Relaxed structures: Ni2GeSi

Films of Ni2GeSi with (100) faces were cut to different thicknesses. Each has the bulk's composition, and bare surfaces. Indices refer to the conventional cell of the ordered crystal (Pmn21). The in-plane lattice was held at the bulk's, and all atoms relaxed.

Ni2GeSi (Pmn21), relaxed in PBE (VASP):
{"group": "Pmn2_1", "cell": {"a": 3.394, "b": 5.341, "c": 5.728}, "sites": [["Ge", "2a", 0, 0.9365, 0.4162], ["Ni", "2a", 0, 0.2704, 0.6881], ["Ni", "2a", 0, 0.7438, 0.8109], ["Si", "2a", 0, 0.4344, 0.0848]]}

The (100) surface of Ni2GeSi (Pmn21), 3.4 Å film, relaxed in PBE (VASP):
8
Lattice="5.3413 0 0 0 5.7277 0 0 0 14.7011" pbc="T T F"
Ge 0.371 3.237 6.231
Ni 4.011 1.689 6.716
Ni 1.202 1.054 6.827
Si 3.004 5.475 6.852
Si 2.337 2.611 7.849
Ni 4.139 3.918 7.874
Ni 1.33 4.553 7.985
Ge 4.971 0.374 8.47
